Relaxed structures: Sc4GeTe3

The Ge and Te atoms of Sc4GeTe3 were arranged in different patterns on the sites that they share. All patterns used one cell of 16 atoms with 8 of these sites, and the atoms and the lattice relaxed.

Sc4GeTe3 (Cmmm), Cmmm order, relaxed in r2SCAN (VASP):
{"group": "Cmmm", "cell": {"a": 8.281, "b": 11.641, "c": 4.08}, "sites": [["Ge", "2c", 0, 0.5, 0.5], ["Sc", "4g", 0.2204, 0.5, 0], ["Sc", "4j", 0, 0.2692, 0.5], ["Te", "2d", 0, 0, 0.5], ["Te", "4e", 0.25, 0.25, 0]]}

Sc4GeTe3 (Cmmm), Cmmm order, relaxed in PBEsol (VASP):
{"group": "Cmmm", "cell": {"a": 8.165, "b": 11.472, "c": 4.024}, "sites": [["Ge", "2c", 0, 0.5, 0.5], ["Sc", "4g", 0.2223, 0.5, 0], ["Sc", "4j", 0, 0.2676, 0.5], ["Te", "2d", 0, 0, 0.5], ["Te", "4e", 0.25, 0.25, 0]]}

Sc4GeTe3 (Pm-3m), Immm order with 50% unlike pairs, relaxed in PBEsol (VASP):
{"group": "Pm-3m", "cell": {"a": 5.722}, "sites": [["Ge", "1a", 0, 0, 0], ["Sc", "1b", 0.5, 0.5, 0.5], ["Sc", "3d", 0, 0, 0.5], ["Te", "3c", 0, 0.5, 0.5]]}

Sc4GeTe3 (Cmmm), Immm order with 42% unlike pairs, relaxed in PBEsol (VASP):
{"group": "Cmmm", "cell": {"a": 8.165, "b": 11.472, "c": 4.024}, "sites": [["Ge", "2b", 0, 0.5, 0], ["Sc", "4h", 0.2223, 0.5, 0.5], ["Sc", "4i", 0, 0.2676, 0], ["Te", "2a", 0, 0, 0], ["Te", "4f", 0.25, 0.25, 0.5]]}
